Relaxed structures: W2MoGeSi5

Biaxial strain was applied to W2MoGeSi5 in the (001) plane. Positive strain is tensile. Indices refer to the conventional cell of the ordered crystal (Cm). The atoms and the rest of the lattice relaxed, so that the only stress is the imposed one.

W2MoGeSi5 (Cm), relaxed in PBE (GPAW):
{"group": "Cm", "cell": {"a": 12.147, "b": 4.591, "c": 4.586, "beta": 100.77}, "sites": [["Ge", "2a", 0.0557, 0.5, 0.7791], ["Mo", "2a", 0.4991, 0.5, 0.0051], ["Si", "2a", 0.1123, 0, 0.5486], ["Si", "2a", 0.2207, 0, 0.1119], ["Si", "2a", 0.2811, 0.5, 0.8899], ["Si", "2a", 0.3886, 0.5, 0.4485], ["Si", "2a", 0.4422, 0, 0.2173], ["W", "2a", 0.1686, 0.5, 0.3334], ["W", "2a", 0.3316, 0, 0.666]]}

W2MoGeSi5 (Cm), -0.75% biaxial strain in the (001) plane, relaxed in PBE (GPAW):
{"group": "Cm", "cell": {"a": 12.056, "b": 4.557, "c": 4.598, "beta": 100.7}, "sites": [["Ge", "2a", 0.4441, 0, 0.2209], ["Mo", "2a", 0.0009, 0, 0.9947], ["Si", "2a", 0.0578, 0.5, 0.7825], ["Si", "2a", 0.1112, 0, 0.5515], ["Si", "2a", 0.219, 0, 0.1098], ["Si", "2a", 0.2791, 0.5, 0.8882], ["Si", "2a", 0.388, 0.5, 0.4515], ["W", "2a", 0.1684, 0.5, 0.334], ["W", "2a", 0.3316, 0, 0.6669]]}

W2MoGeSi5 (Cm), +0.75% biaxial strain in the (001) plane, relaxed in PBE (GPAW):
{"group": "Cm", "cell": {"a": 12.238, "b": 4.626, "c": 4.575, "beta": 100.84}, "sites": [["Ge", "2a", 0.4444, 0, 0.2209], ["Mo", "2a", 0.001, 0, 0.9951], ["Si", "2a", 0.0578, 0.5, 0.7829], ["Si", "2a", 0.1115, 0, 0.5515], ["Si", "2a", 0.2187, 0, 0.1102], ["Si", "2a", 0.2794, 0.5, 0.888], ["Si", "2a", 0.3874, 0.5, 0.4512], ["W", "2a", 0.1684, 0.5, 0.334], ["W", "2a", 0.3313, 0, 0.6663]]}

W2MoGeSi5 (Cm), +1.5% biaxial strain in the (001) plane, relaxed in PBE (GPAW):
{"group": "Cm", "cell": {"a": 12.329, "b": 4.66, "c": 4.564, "beta": 100.9}, "sites": [["Ge", "2a", 0.4446, 0, 0.2209], ["Mo", "2a", 0.001, 0, 0.9952], ["Si", "2a", 0.0578, 0.5, 0.7831], ["Si", "2a", 0.1117, 0, 0.5515], ["Si", "2a", 0.2186, 0, 0.1104], ["Si", "2a", 0.2796, 0.5, 0.8879], ["Si", "2a", 0.3872, 0.5, 0.4511], ["W", "2a", 0.1684, 0.5, 0.334], ["W", "2a", 0.3311, 0, 0.6661]]}

W2MoGeSi5 (Cm), +1.5% biaxial strain in the (001) plane, other dimensions held, relaxed in PBE (GPAW):
{"group": "Cm", "cell": {"a": 12.329, "b": 4.66, "c": 4.589, "beta": 100.93}, "sites": [["Ge", "2a", 0.4445, 0, 0.2207], ["Mo", "2a", 0.0011, 0, 0.995], ["Si", "2a", 0.0578, 0.5, 0.7833], ["Si", "2a", 0.1117, 0, 0.5512], ["Si", "2a", 0.2186, 0, 0.1106], ["Si", "2a", 0.2795, 0.5, 0.8876], ["Si", "2a", 0.3872, 0.5, 0.4515], ["W", "2a", 0.1684, 0.5, 0.3339], ["W", "2a", 0.3311, 0, 0.6662]]}
